Computed properties of La2GaAlO6 (P4/mcc)

La2GaAlO6 was modelled from La2GaAlO6 (I4/m; itself made from LaAlO3 by substitution) by rearranging the Al and Ga atoms into a pattern of space group P4/mcc.

We optimised the atoms and lattice with plane-wave PBEsol in VASP, keeping the symmetry. For comparison we relaxed it with the machine-learned potential MACE-MPA-0.

Computing times, on virtual CPUs of a shared server
Method | k-points | One run
PBEsol (VASP) | 4×4×3 | 4.7 min on 2 CPUs
MACE-MPA-0 | n/a | under 1 s on 1 CPU
One run is the wall time to compute the 20-atom cell from scratch, at fixed geometry with those k-points, plus any analysis of its bands, orbitals and charges, which differs between methods.

Band gap (eV): PBEsol gives 3.41
Formation energy (eV/atom): PBEsol gives −3.125, MACE-MPA-0 gives −3.140
Volume per atom (Å³): PBEsol gives 11.22, MACE-MPA-0 gives 11.63
Harmonic-mean electron mass (m_e): PBEsol gives 0.597

In PBEsol the gap is direct in this ordered cell; the valence edge is mainly O p; the conduction edge is mainly La d. The hybrid PBE0@PBE in the program GPAW has no result, as it didn't converge within the allowed steps.

At 0 K, MACE-MPA-0 finds it unstable, with imaginary vibration at the zone centre (down to 99i cm⁻¹). In PBEsol another ordering, of space group I4/m, lies 2 meV/atom lower.

The crystal is tetragonal (P4/mcc). Its primitive cell in POSCAR format:
La2GaAlO6
1.0
0 -5.389 0
-5.389 0 0
0 0 -7.7258
O Al Ga La
12 2 2 4
Direct
0.7149 0.1947 0.5
0.2042 0.7054 0
0.8053 0.2851 0
0.2946 0.7958 0.5
0.7149 0.7958 0
0.2042 0.2851 0.5
0.8053 0.7054 0.5
0.2946 0.1947 0
0.0048 0.9952 0.25
0.5048 0.4952 0.75
0.0048 0.9952 0.75
0.5048 0.4952 0.25
0.0048 0.9952 0.5
0.0048 0.9952 0
0.5048 0.4952 0
0.5048 0.4952 0.5
0.0048 0.4952 0.25
0.5048 0.9952 0.75
0.5048 0.9952 0.25
0.0048 0.4952 0.75